Relaxed structures: ZrTiN2

Films of ZrTiN2 with (010) faces were cut to different thicknesses. Each has the bulk's composition, and bare surfaces. Indices refer to the conventional cell of the ordered crystal (C2/m). On the cubic axes of the simpler crystal in which Ti and Zr aren't told apart, (010) is of the type {110}. The in-plane lattice was held at the bulk's, and all atoms relaxed.

ZrTiN2 (C2/m), relaxed in PBEsol (Quantum ESPRESSO):
{"group": "C2/m", "cell": {"a": 5.381, "b": 9.34, "c": 5.368, "beta": 109.23}, "sites": [["N", "4i", 0.2312, 0, 0.7431], ["N", "8j", 0.2432, 0.1672, 0.2556], ["Ti", "2a", 0, 0, 0], ["Ti", "4h", 0, 0.1625, 0.5], ["Zr", "2d", 0, 0.5, 0.5], ["Zr", "4g", 0, 0.333, 0]]}

The (010) surface of ZrTiN2 (C2/m), 4.7 Å film, relaxed in PBEsol (Quantum ESPRESSO):
12
Lattice="5.3681 -0.0003 0 -1.7717 5.0809 0 0 0 16.1236" pbc="T T F"
Zr 0 0 6.581
N 3.544 1.365 6.552
N 0.053 3.715 6.552
Ti 1.798 2.54 6.746
Zr 2.684 0 8.062
N 0.867 1.318 8.062
Ti -0.886 2.54 8.062
N 2.729 3.763 8.062
Ti 1.798 2.54 9.377
Zr 0 0 9.543
N 3.544 1.365 9.572
N 0.053 3.715 9.572

The (010) surface of ZrTiN2 (C2/m), 9.3 Å film, relaxed in PBEsol (Quantum ESPRESSO):
24
Lattice="5.3681 -0.0003 0 -1.7717 5.0809 0 0 0 20.7936" pbc="T T F"
Zr 0 0 6.589
N 3.552 1.368 6.564
N 0.044 3.713 6.564
Ti 1.798 2.54 6.766
Ti -0.886 2.54 7.913
Zr 2.684 0 8.011
N 0.881 1.342 8.04
N 2.715 3.738 8.04
Zr 0 0 9.607
N 3.537 1.297 9.636
Ti 1.798 2.54 9.569
N 0.06 3.783 9.636
Ti 2.684 0 11.225
N 0.946 1.243 11.158
Zr -0.886 2.54 11.186
N 2.651 3.838 11.158
N 3.601 1.198 12.753
Zr 1.798 2.54 12.783
N -0.005 3.883 12.753
Ti 0 0 12.881
Ti 2.684 0 14.027
N 0.93 1.172 14.23
Zr -0.886 2.54 14.205
N 2.666 3.908 14.23

The (010) surface of ZrTiN2 (C2/m), 14.0 Å film, relaxed in PBEsol (Quantum ESPRESSO):
36
Lattice="5.3681 -0.0003 0 -1.7717 5.0809 0 0 0 25.4636" pbc="T T F"
Zr 0 0 6.586
N 3.55 1.368 6.56
N 0.046 3.713 6.56
Ti 1.798 2.54 6.769
Ti -0.886 2.54 7.9
Zr 2.684 0 8.01
N 0.879 1.343 8.034
N 2.717 3.737 8.034
Zr 0 0 9.601
N 3.537 1.301 9.633
Ti 1.798 2.54 9.575
N 0.06 3.779 9.633
N 0.941 1.23 11.169
Zr -0.886 2.54 11.184
N 2.656 3.851 11.169
Ti 2.684 0 11.268
Ti 0 0 12.732
N 3.583 1.183 12.732
Zr 1.798 2.54 12.732
N 0.014 3.897 12.732
Ti 2.684 0 14.196
N 0.941 1.23 14.294
Zr -0.886 2.54 14.28
N 2.656 3.851 14.294
N 3.537 1.301 15.83
N 0.06 3.779 15.83
Zr 0 0 15.863
Ti 1.798 2.54 15.889
N 0.879 1.343 17.43
N 2.717 3.737 17.43
Zr 2.684 0 17.454
Ti -0.886 2.54 17.564
Ti 1.798 2.54 18.694
Zr 0 0 18.877
N 3.55 1.368 18.904
N 0.046 3.713 18.904
